Relaxed structures: Ta4RuCo7

Biaxial strain was applied to Ta4RuCo7 in the (001) plane. Positive strain is tensile. The atoms and the rest of the lattice relaxed, so that the only stress is the imposed one.

Ta4RuCo7 (P2/m), -1.2% biaxial strain in the (001) plane, spin-polarized, relaxed in PBEsol (VASP):
{"group": "P2/m", "cell": {"a": 4.713, "b": 4.66, "c": 6.784, "beta": 90.75}, "sites": [["Co", "1c", 0, 0, 0.5], ["Co", "1e", 0.5, 0.5, 0], ["Co", "1g", 0.5, 0, 0.5], ["Co", "4o", 0.2571, 0.2484, 0.745], ["Ru", "1b", 0, 0.5, 0], ["Ta", "2m", 0.2568, 0, 0.1291], ["Ta", "2n", 0.2496, 0.5, 0.3808]]}

Ta4RuCo7 (P2/m), +1.2% biaxial strain in the (001) plane, spin-polarized, relaxed in PBEsol (VASP):
{"group": "P2/m", "cell": {"a": 4.828, "b": 4.773, "c": 6.631, "beta": 90.79}, "sites": [["Co", "1c", 0, 0, 0.5], ["Co", "1e", 0.5, 0.5, 0], ["Co", "1g", 0.5, 0, 0.5], ["Co", "4o", 0.2579, 0.2481, 0.7454], ["Ru", "1b", 0, 0.5, 0], ["Ta", "2m", 0.2564, 0, 0.1276], ["Ta", "2n", 0.2501, 0.5, 0.3807]]}

Ta4RuCo7 (P2/m), +2.4% biaxial strain in the (001) plane, spin-polarized, relaxed in PBEsol (VASP):
{"group": "P2/m", "cell": {"a": 4.885, "b": 4.83, "c": 6.56, "beta": 90.81}, "sites": [["Co", "1c", 0, 0, 0.5], ["Co", "1e", 0.5, 0.5, 0], ["Co", "1g", 0.5, 0, 0.5], ["Co", "4o", 0.2584, 0.2481, 0.7455], ["Ru", "1b", 0, 0.5, 0], ["Ta", "2m", 0.2562, 0, 0.1269], ["Ta", "2n", 0.2503, 0.5, 0.3805]]}

Ta4RuCo7 (P2/m), +2.4% biaxial strain in the (001) plane, other dimensions held, spin-polarized, relaxed in PBEsol (VASP):
{"group": "P2/m", "cell": {"a": 4.885, "b": 4.83, "c": 6.705, "beta": 90.79}, "sites": [["Co", "1c", 0, 0, 0.5], ["Co", "1e", 0.5, 0.5, 0], ["Co", "1g", 0.5, 0, 0.5], ["Co", "4o", 0.2583, 0.2485, 0.7453], ["Ru", "1b", 0, 0.5, 0], ["Ta", "2m", 0.2567, 0, 0.127], ["Ta", "2n", 0.2499, 0.5, 0.3803]]}
